Tetragonal KNaNiF4 from first principles

The starting structure is that of K2CuF4 (I4/mcm), with Cu replaced by Ni, and the K on one of its sites replaced by Na.

VASP relaxed the atoms and the lattice in PBE+U, with PBE PAW potentials (F, Na_pv, K_sv, Ni_pv), a 520 eV cutoff, Gaussian smearing of 0.05 eV, U = 6.2 eV on Ni d and 4×4×4 k-points along the computed cell's own vectors. r2SCAN was run once at that geometry, with no U, from the same starting spins. The spins are collinear and spin–orbit coupling is left out, so no moment has an orbital part. An atom's moment is the part within a sphere round it, so the atoms' moments needn't add up to the cell's. In a test, such moments on V to Ni lay typically 0.2 to 0.4 μB from measured ordered moments. In a test, a search of spin orders like the one below ended with antiparallel spins for three in four known antiferromagnets, and with parallel ones for seven in eight ferromagnets.

Computing times, on virtual CPUs of a shared server
Method | k-points | Work | Runs | Total CPU time
PBE+U (VASP) | 4×4×4 | 1 cell of 28 atoms, relaxed | 6 | 6.1 h
r2SCAN (VASP) | 4×4×4 | 1 cell of 28 atoms, fixed geometry | 1 | 2.7 h
A total includes any relaxation, mostly from another method's geometry, and further runs for band edges, spin states, other properties or references, whose cells and meshes can differ.

A machine-learned potential finds that the relaxed structure, once disturbed, distorts and gains about 30 meV per atom or more. The PBE+U formation energy is against the pure elements, each relaxed by the same method but with no U on Ni. It includes the fitted corrections of Wang et al. (2021) that the Materials Project uses: −0.462 eV for each F and −2.541 eV for each Ni. In a test on known compounds, such values lay typically 0.05 eV per atom from measured enthalpies, and over 0.18 in one case of ten. It doesn't show whether the crystal is stable against other compounds.

Property | Method and value
Net spin moment of the 28-atom cell | PBE+U gives 0.00 μB, r2SCAN gives 0.00 μB
Formation energy | PBE+U gives −2.702 eV/atom
Volume | PBE+U gives 14.54 Å³ per atom

In PBE+U the state given has antiparallel spins that cancel, and a gap at the computed k-points. Its spins started with sizes of 3 μB on Ni. The crystal was first relaxed from a start with parallel spins, and two other patterns of signs were then tried at that geometry. The lower lay 35 meV per atom of Ni below the first state, so it was relaxed in its turn and is the one given. The first had parallel spins, with a net moment of 8.00 μB for this cell. An order that wasn't tried may lie lower. The relaxation kept the symmetry of the atoms and their starting spins. Any distortions of under 0.02 Å were then averaged out. The crystal started in the space group I4/mcm and ended in P4/mmm. That change may belong to this one state at 0 K, and need not be seen in a sample.

The crystal is tetragonal (P4/mmm). Its 28-atom cell in fractional coordinates:
a, b, c = 5.672, 5.672, 13.275 Å; α, β, γ = 102.34°, 77.66°, 90°
F 0.1719 0.8281 0.6563
F 0.5 0.5 0.5
F 0.0821 0.4179 0.8357
F 0 0.5 0.5
F 0.25 0.25 0
F 0.8281 0.1719 0.3437
F 0.5821 0.9179 0.8357
F 0.9179 0.5821 0.1643
F 0.3281 0.6719 0.3437
F 0.5 0 0.5
F 0.75 0.75 0
F 0.4179 0.0821 0.1643
F 0.25 0.75 0
F 0.6719 0.3281 0.6563
F 0.75 0.25 0
F 0 0 0.5
Na 0.3212 0.1788 0.3575
Na 0.6788 0.8212 0.6425
Na 0.1788 0.3212 0.6425
Na 0.8212 0.6788 0.3575
K 0.4255 0.5745 0.1491
K 0.5745 0.4255 0.8509
K 0.9255 0.0745 0.1491
K 0.0745 0.9255 0.8509
Ni 0.5 0 0
Ni 0 0.5 0
Ni 0.75 0.25 0.5
Ni 0.25 0.75 0.5

Spin moments in μB, in the same order of atoms:
PBE+U: −0.02 0.00 −0.02 0.00 0.00 0.02 0.02 −0.02 −0.02 0.00 0.00 0.02 0.00 0.02 0.00 0.00 0.00 0.00 0.00 0.00 0.00 0.00 0.00 0.00 1.82 −1.82 1.82 −1.82
r2SCAN: −0.04 0.00 −0.04 0.00 0.00 0.04 0.04 −0.04 −0.04 0.00 0.00 0.04 0.00 0.04 0.00 0.00 0.00 0.00 0.00 0.00 0.00 0.00 0.00 0.00 1.73 −1.73 1.72 −1.72